Relaxed structures: PbSnS2

In PbSnS2, every S atom was replaced by Se or Te. Each began in the structure of PbSnS2, and the atoms and the lattice relaxed within its symmetry.

PbSnS2 (R-3m), relaxed in SCAN (VASP):
{"group": "R-3m", "cell": {"a": 4.155, "c": 20.374}, "sites": [["Pb", "3a", 0, 0, 0], ["S", "6c", 0, 0, 0.2474], ["Sn", "3b", 0, 0, 0.5]]}

PbSnSe2 (R-3m), relaxed in SCAN (VASP):
{"group": "R-3m", "cell": {"a": 4.298, "c": 21.064}, "sites": [["Pb", "3a", 0, 0, 0], ["Se", "6c", 0, 0, 0.2475], ["Sn", "3b", 0, 0, 0.5]]}

PbSnTe2 (R-3m), relaxed in SCAN (VASP):
{"group": "R-3m", "cell": {"a": 4.539, "c": 22.267}, "sites": [["Pb", "3a", 0, 0, 0], ["Sn", "3b", 0, 0, 0.5], ["Te", "6c", 0, 0, 0.2475]]}

PbSnSe2 (R-3m), held on the lattice of PbSnS2, relaxed in SCAN (VASP):
{"group": "R-3m", "cell": {"a": 4.155, "c": 20.371}, "sites": [["Pb", "3a", 0, 0, 0], ["Se", "6c", 0, 0, 0.2471], ["Sn", "3b", 0, 0, 0.5]]}
